Relaxed structures: Pd9CuSn2

In Pd9CuSn2, one Pd atom in 18 (site 1 of 4) was replaced by Ni, Ag or In. All runs used one cell of 24 atoms, in which the atoms and the lattice relaxed.

Pd9CuSn2 (P4/mmm), relaxed in r2SCAN:
{"group": "P4/mmm", "cell": {"a": 3.991, "c": 11.611}, "sites": [["Cu", "1c", 0.5, 0.5, 0], ["Pd", "1a", 0, 0, 0], ["Pd", "2e", 0, 0.5, 0.5], ["Pd", "2g", 0, 0, 0.3295], ["Pd", "4i", 0, 0.5, 0.1581], ["Sn", "2h", 0.5, 0.5, 0.3253]]}

Ni substituting for Pd (site 1 of 4) in Pd9CuSn2 (P4/mmm), 1 in 18, spin-polarized, relaxed in r2SCAN:
{"group": "I4/mmm", "cell": {"a": 5.662, "c": 22.844}, "sites": [["Cu", "4c", 0, 0.5, 0], ["Ni", "2a", 0, 0, 0], ["Pd", "2b", 0, 0, 0.5], ["Pd", "4e", 0, 0, 0.1636], ["Pd", "4e", 0, 0, 0.337], ["Pd", "8f", 0.25, 0.25, 0.25], ["Pd", "16m", 0.2459, 0.2459, 0.0761], ["Sn", "8g", 0, 0.5, 0.1616]]}

Ni substituting for Pd (site 1 of 4) in Pd9CuSn2 (P4/mmm), 1 in 18, spin-polarized, relaxed in PBEsol:
{"group": "I4/mmm", "cell": {"a": 5.611, "c": 22.759}, "sites": [["Cu", "4c", 0, 0.5, 0], ["Ni", "2a", 0, 0, 0], ["Pd", "2b", 0, 0, 0.5], ["Pd", "4e", 0, 0, 0.1639], ["Pd", "4e", 0, 0, 0.337], ["Pd", "8f", 0.25, 0.25, 0.25], ["Pd", "16m", 0.2461, 0.2461, 0.0762], ["Sn", "8g", 0, 0.5, 0.1617]]}

Ag substituting for Pd (site 1 of 4) in Pd9CuSn2 (P4/mmm), 1 in 18, relaxed in r2SCAN:
{"group": "I4/mmm", "cell": {"a": 5.659, "c": 23.251}, "sites": [["Ag", "2a", 0, 0, 0], ["Cu", "4c", 0, 0.5, 0], ["Pd", "2b", 0, 0, 0.5], ["Pd", "4e", 0, 0, 0.1646], ["Pd", "4e", 0, 0, 0.3344], ["Pd", "8f", 0.25, 0.25, 0.25], ["Pd", "16m", 0.2486, 0.2486, 0.4203], ["Sn", "8g", 0, 0.5, 0.163]]}

Ag substituting for Pd (site 1 of 4) in Pd9CuSn2 (P4/mmm), 1 in 18, relaxed in PBEsol:
{"group": "I4/mmm", "cell": {"a": 5.605, "c": 23.185}, "sites": [["Ag", "2a", 0, 0, 0], ["Cu", "4c", 0, 0.5, 0], ["Pd", "2b", 0, 0, 0.5], ["Pd", "4e", 0, 0, 0.1646], ["Pd", "4e", 0, 0, 0.3343], ["Pd", "8f", 0.25, 0.25, 0.25], ["Pd", "16m", 0.2486, 0.2486, 0.4204], ["Sn", "8g", 0, 0.5, 0.163]]}

In substituting for Pd (site 1 of 4) in Pd9CuSn2 (P4/mmm), 1 in 18, relaxed in r2SCAN:
{"group": "I4/mmm", "cell": {"a": 5.687, "c": 23.141}, "sites": [["Cu", "4c", 0, 0.5, 0], ["In", "2a", 0, 0, 0], ["Pd", "2b", 0, 0, 0.5], ["Pd", "4e", 0, 0, 0.1645], ["Pd", "4e", 0, 0, 0.3342], ["Pd", "8f", 0.25, 0.25, 0.25], ["Pd", "16m", 0.2488, 0.2488, 0.4207], ["Sn", "8g", 0, 0.5, 0.1629]]}

In substituting for Pd (site 1 of 4) in Pd9CuSn2 (P4/mmm), 1 in 18, relaxed in PBEsol:
{"group": "I4/mmm", "cell": {"a": 5.632, "c": 23.103}, "sites": [["Cu", "4c", 0, 0.5, 0], ["In", "2a", 0, 0, 0], ["Pd", "2b", 0, 0, 0.5], ["Pd", "4e", 0, 0, 0.1646], ["Pd", "4e", 0, 0, 0.3342], ["Pd", "8f", 0.25, 0.25, 0.25], ["Pd", "16m", 0.2485, 0.2485, 0.4207], ["Sn", "8g", 0, 0.5, 0.1631]]}
